Cubic KLi3O2 from first principles

KLi3O2 was derived from Li2O (Fm-3m) by replacing 25% of the Li by K in an ordered pattern.

Method
HSE06: hybrid DFT (VASP), gave the structure
r2SCAN: meta-GGA DFT (VASP), relaxed for itself
RPA@r2SCAN: random-phase approximation (VASP), at the HSE06 geometry

Computing times, on virtual CPUs of a shared Intel Xeon server
Method | k-points | One run
HSE06 (VASP) | 4×4×4 | 7.6 min on 16 CPUs
r2SCAN (VASP) | 6×6×6 | 2.2 min on 1 CPU
rMGGAC (VASP) | 6×6×6 | 28 min on 1 CPU
DSH (VASP) | 3×3×3 | 3 min on 2 CPUs
G0W0@r2SCAN (VASP) | 3×3×3 | 3.8 min on 12 CPUs
evGW0@r2SCAN (VASP) | 2×2×2 | 6.7 min on 4 CPUs
RPA@r2SCAN (VASP) | n/a | 2.3 h on 16 CPUs
One run is the wall time to compute the 12-atom cell from scratch, at fixed geometry with those k-points, plus any analysis of its bands, orbitals and charges, which differs between methods. One run of DSH (VASP) leaves out the run for its permittivity. Semilocal runs correct the energies, forces and stresses of HSE06 (VASP) for a coarse k-mesh, and a single run's time leaves them out. The RPA's time for a cell covers about twenty starts of its program, on the primitive cell and several k-meshes, which count as one run.

A machine-learned potential finds that this structure, once disturbed, distorts and gains at least 322 meV per atom. The RPA's numerical error is about 5 meV per atom in a crystal with a clear gap and 15 in one without, or at times three times that, so it doesn't resolve smaller differences. The HSE06 k-mesh is coarse, which can put its gap about 0.05 eV off.

Structure
The crystal is cubic (Pn-3m). Its primitive cell in POSCAR format:
KLi3O2
1.0
0 0 5.3744
5.3744 0 0
0 5.3744 0
K Li O
2 6 4
Direct
0.25 0.25 0.25
0.75 0.75 0.75
0.25 0.75 0.75
0.75 0.25 0.75
0.75 0.75 0.25
0.75 0.25 0.25
0.25 0.75 0.25
0.25 0.25 0.75
0 0 0
0 0.5 0.5
0.5 0 0.5
0.5 0.5 0

Properties
Property | HSE06 | r2SCAN | RPA@r2SCAN
Band gap (eV) | 3.96 | 3.04 | n/a
Formation energy (eV/atom) | −1.210 | −1.349 | −1.359
Volume per atom (Å³) | 12.94 | 12.94 | n/a
Harmonic-mean electron mass (m_e) | n/a | 0.554 | n/a

In HSE06 the gap is nearly direct in this ordered cell; the valence edge is mainly O p; the conduction edge is mainly Li s and O s. The self-consistent evGW0@r2SCAN in the program VASP gives a band gap of 4.44 eV. The hybrid DSH in the program VASP disagrees on the band gap, giving 5.65 eV.

Stability
At 0 K, PBEsol in the program VASP finds it unstable against strain.